Relaxed structures: CsPbBr3

The crystal structure of CsPbBr3 was changed from Pnma to Pm-3m or I4/mcm. The composition was held, and the atoms and the lattice relaxed within each structure's symmetry.

CsPbBr3 (Pnma), relaxed in r2SCAN (VASP):
{"group": "Pnma", "cell": {"a": 9.853, "b": 4.59, "c": 16.928}, "sites": [["Br", "4c", 0.028, 0.25, 0.8884], ["Br", "4c", 0.1649, 0.25, 0.4994], ["Br", "4c", 0.2001, 0.75, 0.7108], ["Cs", "4c", 0.0867, 0.75, 0.3282], ["Pb", "4c", 0.1632, 0.25, 0.0614]]}

CsPbBr3 (I4/mcm), relaxed in PBEsol (VASP):
{"group": "I4/mcm", "cell": {"a": 8.115, "c": 11.912}, "sites": [["Br", "4a", 0, 0, 0.25], ["Br", "8h", 0.1847, 0.3153, 0.5], ["Cs", "4b", 0, 0.5, 0.25], ["Pb", "4c", 0, 0, 0]]}
